Relaxed structures: Ba2YPaO6

Hydrostatic pressure was applied to Ba2YPaO6. The atoms and the lattice relaxed at each pressure.

Ba2YPaO6 (Fm-3m), unstable to distortion according to a learned potential, relaxed in r2SCAN:
{"group": "Fm-3m", "cell": {"a": 8.799}, "sites": [["Ba", "8c", 0.25, 0.25, 0.25], ["O", "24e", 0, 0, 0.2463], ["Pa", "4a", 0, 0, 0], ["Y", "4b", 0, 0, 0.5]]}

Ba2YPaO6 (Fm-3m), at 2.5 GPa, relaxed in r2SCAN:
{"group": "Fm-3m", "cell": {"a": 8.744}, "sites": [["Ba", "8c", 0.25, 0.25, 0.25], ["O", "24e", 0, 0, 0.2467], ["Pa", "4a", 0, 0, 0], ["Y", "4b", 0, 0, 0.5]]}

Ba2YPaO6 (Fm-3m), at 2.5 GPa, relaxed in PBEsol:
{"group": "Fm-3m", "cell": {"a": 8.687}, "sites": [["Ba", "8c", 0.25, 0.25, 0.25], ["O", "24e", 0, 0, 0.2469], ["Pa", "4a", 0, 0, 0], ["Y", "4b", 0, 0, 0.5]]}

Ba2YPaO6 (Fm-3m), at 5 GPa, relaxed in r2SCAN:
{"group": "Fm-3m", "cell": {"a": 8.693}, "sites": [["Ba", "8c", 0.25, 0.25, 0.25], ["O", "24e", 0, 0, 0.247], ["Pa", "4a", 0, 0, 0], ["Y", "4b", 0, 0, 0.5]]}

Ba2YPaO6 (Fm-3m), at 5 GPa, relaxed in PBEsol:
{"group": "Fm-3m", "cell": {"a": 8.637}, "sites": [["Ba", "8c", 0.25, 0.25, 0.25], ["O", "24e", 0, 0, 0.2473], ["Pa", "4a", 0, 0, 0], ["Y", "4b", 0, 0, 0.5]]}

Ba2YPaO6 (Fm-3m), at 10 GPa, relaxed in r2SCAN:
{"group": "Fm-3m", "cell": {"a": 8.602}, "sites": [["Ba", "8c", 0.25, 0.25, 0.25], ["O", "24e", 0, 0, 0.2476], ["Pa", "4a", 0, 0, 0], ["Y", "4b", 0, 0, 0.5]]}

Ba2YPaO6 (Fm-3m), at 10 GPa, relaxed in PBEsol:
{"group": "Fm-3m", "cell": {"a": 8.547}, "sites": [["Ba", "8c", 0.25, 0.25, 0.25], ["O", "24e", 0, 0, 0.2478], ["Pa", "4a", 0, 0, 0], ["Y", "4b", 0, 0, 0.5]]}
